Relaxed structures: AlGaO3

One point defect at a time was put into AlGaO3: O vacancy (site 2 of 2); Al vacancy; H interstitial. The perfect cell has 40 atoms. Its lattice was held, and the atoms relaxed.

A neutral H interstitial in AlGaO3 (R32), 40-atom cell, relaxed in PBEsol (VASP):
41
Lattice="0 5.6508 4.4099 -4.8937 -2.8254 4.4099 4.8937 -2.8254 4.4099" pbc="T T T"
Al -0.007 0.049 1.368
O 0.871 -1.363 2.221
O 0.747 1.505 2.246
Ga -2.486 -1.366 3.539
Ga 2.457 -1.402 3.572
Ga -0.024 2.879 3.602
O -3.477 -2.767 4.411
O 1.388 -2.761 4.406
O 1.806 0.188 4.439
O -1.03 1.447 4.437
O 1.706 2.684 4.435
O -0.773 -1.488 4.467
Ga 0.117 0.097 5.163
H -1.785 -0.647 5.715
Al -2.51 1.535 5.734
Al -0.025 -2.766 5.785
Al 2.467 1.482 5.824
O -1.758 -0.042 6.525
O 0.87 -4.188 6.598
O -1.691 -2.832 6.624
O 3.204 -2.843 6.602
O 0.751 -1.268 6.61
O 3.338 0.053 6.631
O 0.757 1.381 6.616
O -1.686 2.939 6.621
Al 2.441 -1.37 7.436
Al -0.023 2.87 7.451
Al -2.516 -1.428 7.562
Ga 0.049 0.04 8.056
O -0.722 -4.366 8.827
O 1.696 -2.588 8.792
O -1.026 -1.339 8.823
O 1.763 -0.099 8.814
O -0.75 1.637 8.789
O 4.172 1.642 8.822
Ga -0.02 -2.782 9.636
Ga -2.471 1.471 9.623
Ga 2.442 1.507 9.618
O 0.756 -1.417 11.017
O -1.674 0.128 11.039
Al -0.003 0.051 11.877
